Relaxed structures: Ta2V

In Ta2V, a fraction x of the Ta atoms was replaced by Hf. Every composition used one cell of 12 atoms with 8 of these sites, and the atoms and the lattice relaxed.

Ta2V (P4/nmm), relaxed in MS0 (VASP):
{"group": "P4/nmm", "origin": 2, "cell": {"a": 3.189, "c": 9.556}, "sites": [["Ta", "2c", 0.25, 0.25, 0.2658], ["Ta", "2c", 0.25, 0.25, 0.9125], ["V", "2c", 0.25, 0.25, 0.5714]]}

Ta2V (P4/nmm), relaxed in HSEsol (our DFT code):
{"group": "P4/nmm", "origin": 2, "cell": {"a": 3.185, "c": 9.55}, "sites": [["Ta", "2c", 0.25, 0.25, 0.2698], ["Ta", "2c", 0.25, 0.25, 0.9101], ["V", "2c", 0.25, 0.25, 0.5679]]}

Ta2V (P4/nmm), relaxed in HSE06 (our DFT code):
{"group": "P4/nmm", "origin": 2, "cell": {"a": 3.211, "c": 9.62}, "sites": [["Ta", "2c", 0.25, 0.25, 0.27], ["Ta", "2c", 0.25, 0.25, 0.91], ["V", "2c", 0.25, 0.25, 0.5674]]}

Hf3Ta5V4 (I4mm), relaxed in PBEsol (our DFT code):
{"group": "I4mm", "cell": {"a": 4.545, "c": 19.854}, "sites": [["Hf", "2a", 0, 0, 0.3826], ["Hf", "4b", 0, 0.5, 0.1182], ["Ta", "2a", 0, 0, 0.2125], ["Ta", "2a", 0, 0, 0.7135], ["Ta", "2a", 0, 0, 0.88], ["Ta", "4b", 0, 0.5, 0.2929], ["V", "2a", 0, 0, 0.0254], ["V", "2a", 0, 0, 0.526], ["V", "4b", 0, 0.5, 0.4689]]}

Hf3Ta5V4 (I4mm), relaxed in HSEsol (our DFT code):
{"group": "I4mm", "cell": {"a": 4.577, "c": 19.717}, "sites": [["Hf", "2a", 0, 0, 0.3826], ["Hf", "4b", 0, 0.5, 0.1184], ["Ta", "2a", 0, 0, 0.2131], ["Ta", "2a", 0, 0, 0.7142], ["Ta", "2a", 0, 0, 0.879], ["Ta", "4b", 0, 0.5, 0.293], ["V", "2a", 0, 0, 0.0215], ["V", "2a", 0, 0, 0.5243], ["V", "4b", 0, 0.5, 0.4713]]}

Hf3Ta5V4 (I4mm), relaxed in HSE06 (our DFT code):
{"group": "I4mm", "cell": {"a": 4.623, "c": 19.837}, "sites": [["Hf", "2a", 0, 0, 0.3827], ["Hf", "4b", 0, 0.5, 0.1183], ["Ta", "2a", 0, 0, 0.2132], ["Ta", "2a", 0, 0, 0.7143], ["Ta", "2a", 0, 0, 0.8787], ["Ta", "4b", 0, 0.5, 0.2931], ["V", "2a", 0, 0, 0.021], ["V", "2a", 0, 0, 0.5238], ["V", "4b", 0, 0.5, 0.4717]]}

Hf5Ta3V4 (I4mm), relaxed in PBEsol (our DFT code):
{"group": "I4mm", "cell": {"a": 4.519, "c": 20.765}, "sites": [["Hf", "2a", 0, 0, 0.1161], ["Hf", "2a", 0, 0, 0.2917], ["Hf", "2a", 0, 0, 0.6162], ["Hf", "4b", 0, 0.5, 0.3858], ["Ta", "2a", 0, 0, 0.7895], ["Ta", "4b", 0, 0.5, 0.2062], ["V", "2a", 0, 0, 0.4741], ["V", "2a", 0, 0, 0.9745], ["V", "4b", 0, 0.5, 0.027]]}

Hf5Ta3V4 (I4mm), relaxed in MS0 (VASP):
{"group": "I4mm", "cell": {"a": 4.539, "c": 20.636}, "sites": [["Hf", "2a", 0, 0, 0.1173], ["Hf", "2a", 0, 0, 0.2909], ["Hf", "2a", 0, 0, 0.6171], ["Hf", "4b", 0, 0.5, 0.3849], ["Ta", "2a", 0, 0, 0.7888], ["Ta", "4b", 0, 0.5, 0.2069], ["V", "2a", 0, 0, 0.4736], ["V", "2a", 0, 0, 0.9737], ["V", "4b", 0, 0.5, 0.0274]]}

Hf5Ta3V4 (I4mm), relaxed in HSEsol (our DFT code):
{"group": "I4mm", "cell": {"a": 4.525, "c": 20.957}, "sites": [["Hf", "2a", 0, 0, 0.1143], ["Hf", "2a", 0, 0, 0.2925], ["Hf", "2a", 0, 0, 0.6155], ["Hf", "4b", 0, 0.5, 0.3869], ["Ta", "2a", 0, 0, 0.791], ["Ta", "4b", 0, 0.5, 0.2053], ["V", "2a", 0, 0, 0.477], ["V", "2a", 0, 0, 0.9768], ["V", "4b", 0, 0.5, 0.0242]]}

Hf5Ta3V4 (I4mm), relaxed in HSE06 (our DFT code):
{"group": "I4mm", "cell": {"a": 4.562, "c": 21.227}, "sites": [["Hf", "2a", 0, 0, 0.1139], ["Hf", "2a", 0, 0, 0.2928], ["Hf", "2a", 0, 0, 0.6149], ["Hf", "4b", 0, 0.5, 0.3873], ["Ta", "2a", 0, 0, 0.7916], ["Ta", "4b", 0, 0.5, 0.205], ["V", "2a", 0, 0, 0.4774], ["V", "2a", 0, 0, 0.9774], ["V", "4b", 0, 0.5, 0.0237]]}

Hf3TaV2 (P4mm), relaxed in r2SCAN (our DFT code):
{"group": "P4mm", "cell": {"a": 3.175, "c": 11.05}, "sites": [["Hf", "1a", 0, 0, 0.2829], ["Hf", "1b", 0.5, 0.5, 0.0856], ["Hf", "1b", 0.5, 0.5, 0.7229], ["Ta", "1a", 0, 0, 0.903], ["V", "1a", 0, 0, 0.5529], ["V", "1b", 0.5, 0.5, 0.4527]]}

Hf3TaV2 (P4mm), relaxed in PBEsol (our DFT code):
{"group": "P4mm", "cell": {"a": 3.149, "c": 10.871}, "sites": [["Hf", "1a", 0, 0, 0.2821], ["Hf", "1b", 0.5, 0.5, 0.0838], ["Hf", "1b", 0.5, 0.5, 0.7244], ["Ta", "1a", 0, 0, 0.9042], ["V", "1a", 0, 0, 0.5551], ["V", "1b", 0.5, 0.5, 0.4504]]}

Hf3TaV2 (P4mm), relaxed in HSEsol (our DFT code):
{"group": "P4mm", "cell": {"a": 3.148, "c": 11.067}, "sites": [["Hf", "1a", 0, 0, 0.2846], ["Hf", "1b", 0.5, 0.5, 0.0877], ["Hf", "1b", 0.5, 0.5, 0.7204], ["Ta", "1a", 0, 0, 0.9017], ["V", "1a", 0, 0, 0.5499], ["V", "1b", 0.5, 0.5, 0.4558]]}

Hf3TaV2 (P4mm), relaxed in HSE06 (our DFT code):
{"group": "P4mm", "cell": {"a": 3.182, "c": 11.15}, "sites": [["Hf", "1a", 0, 0, 0.2846], ["Hf", "1b", 0.5, 0.5, 0.0878], ["Hf", "1b", 0.5, 0.5, 0.7206], ["Ta", "1a", 0, 0, 0.9013], ["V", "1a", 0, 0, 0.5492], ["V", "1b", 0.5, 0.5, 0.4565]]}

Hf2V (P4/nmm), relaxed in r2SCAN (our DFT code):
{"group": "P4/nmm", "origin": 2, "cell": {"a": 3.181, "c": 11.451}, "sites": [["Hf", "2c", 0.25, 0.25, 0.2868], ["Hf", "2c", 0.25, 0.25, 0.9025], ["V", "2c", 0.25, 0.25, 0.5479]]}

Hf2V (P4/nmm), relaxed in PBEsol (our DFT code):
{"group": "P4/nmm", "origin": 2, "cell": {"a": 3.139, "c": 11.329}, "sites": [["Hf", "2c", 0.25, 0.25, 0.2864], ["Hf", "2c", 0.25, 0.25, 0.9042], ["V", "2c", 0.25, 0.25, 0.55]]}

Hf2V (P4/nmm), relaxed in MS0 (VASP):
{"group": "P4/nmm", "origin": 2, "cell": {"a": 3.153, "c": 11.322}, "sites": [["Hf", "2c", 0.25, 0.25, 0.2863], ["Hf", "2c", 0.25, 0.25, 0.9048], ["V", "2c", 0.25, 0.25, 0.5517]]}

Hf2V (P4/nmm), relaxed in HSEsol (our DFT code):
{"group": "P4/nmm", "origin": 2, "cell": {"a": 3.168, "c": 11.408}, "sites": [["Hf", "2c", 0.25, 0.25, 0.2879], ["Hf", "2c", 0.25, 0.25, 0.8988], ["V", "2c", 0.25, 0.25, 0.5441]]}

Hf2V (P4/nmm), relaxed in HSE06 (our DFT code):
{"group": "P4/nmm", "origin": 2, "cell": {"a": 3.207, "c": 11.489}, "sites": [["Hf", "2c", 0.25, 0.25, 0.288], ["Hf", "2c", 0.25, 0.25, 0.898], ["V", "2c", 0.25, 0.25, 0.5431]]}
